Relaxed structures: GeBi2Te4

One point defect at a time was put into a sheet of GeBi2Te4: Te vacancy (3-fold site); Te-on-Bi antisite. The perfect cell has 28 atoms. Its lattice was held, and the atoms relaxed.

A sheet of GeBi2Te4, relaxed in PBE (Quantum ESPRESSO):
28
Lattice="8.7312 0 0 -4.3656 7.5615 0 0 0 24.0325" pbc="T T F"
Te 0 0 6.484
Te 4.366 0 6.484
Te -2.183 3.781 6.484
Te 2.183 3.781 6.484
Bi 0 2.52 8.231
Bi 4.366 2.52 8.231
Bi -2.183 6.301 8.231
Bi 2.183 6.301 8.231
Te 2.183 1.26 10.345
Te 6.548 1.26 10.345
Te 0 5.041 10.345
Te 4.366 5.041 10.345
Ge 0 0 12.016
Ge 4.366 0 12.016
Ge -2.183 3.781 12.016
Ge 2.183 3.781 12.016
Te 0 2.52 13.688
Te 4.366 2.52 13.688
Te -2.183 6.301 13.688
Te 2.183 6.301 13.688
Bi 2.183 1.26 15.801
Bi 6.548 1.26 15.801
Bi 0 5.041 15.801
Bi 4.366 5.041 15.801
Te 0 0 17.549
Te 4.366 0 17.549
Te -2.183 3.781 17.549
Te 2.183 3.781 17.549

A neutral Te vacancy (3-fold site) in a sheet of GeBi2Te4, 28-atom cell, relaxed in PBE (Quantum ESPRESSO):
27
Lattice="8.7312 0 0 -4.3656 7.5615 0 0 0 24.0325" pbc="T T F"
Te -2.144 3.803 6.54
Te 2.144 3.803 6.54
Te 0 7.517 6.54
Bi 4.366 2.52 8.131
Bi 0 2.385 8.277
Bi -2.301 6.369 8.277
Bi 2.301 6.369 8.277
Te 0 5.041 10.232
Te 2.187 1.263 10.359
Te 6.544 1.263 10.359
Te 4.366 5.036 10.359
Ge 0 0 11.917
Ge -2.148 3.801 12.05
Ge 2.148 3.801 12.05
Ge 0 7.521 12.05
Te 0 2.524 13.667
Te 4.366 2.52 13.662
Te -2.179 6.299 13.667
Te 2.179 6.299 13.667
Bi 2.193 1.266 15.811
Bi 6.538 1.266 15.811
Bi 0 5.041 15.758
Bi 4.366 5.029 15.811
Te 0 0 17.537
Te -2.164 3.792 17.542
Te 2.164 3.792 17.542
Te 0 7.539 17.542

A neutral Te-on-Bi antisite in a sheet of GeBi2Te4, 28-atom cell, spin-polarized, relaxed in PBE (Quantum ESPRESSO):
28
Lattice="8.7312 0 0 -4.3656 7.5615 0 0 0 24.0325" pbc="T T F"
Te 2.408 3.911 6.408
Te 6.323 3.911 6.408
Te 4.366 7.302 6.408
Te 4.366 0 6.567
Te 0 2.52 7.416
Bi 4.366 2.48 8.379
Bi -2.148 6.322 8.379
Bi 2.148 6.322 8.379
Te 2.162 1.273 10.321
Te 6.57 1.273 10.321
Te 0 5.016 10.321
Te 4.366 5.041 10.402
Ge 4.366 0 11.753
Ge 2.229 3.807 12.142
Ge 6.502 3.807 12.142
Ge 4.366 7.508 12.142
Te 0 2.52 13.717
Te 4.366 2.522 13.717
Te -2.184 6.3 13.717
Te 2.184 6.3 13.717
Bi 4.366 5.041 15.724
Bi 2.168 1.269 15.879
Bi 6.563 1.269 15.879
Bi 0 5.024 15.879
Te 4.366 0 17.594
Te 2.201 3.791 17.581
Te 6.53 3.791 17.581
Te 4.366 7.541 17.581
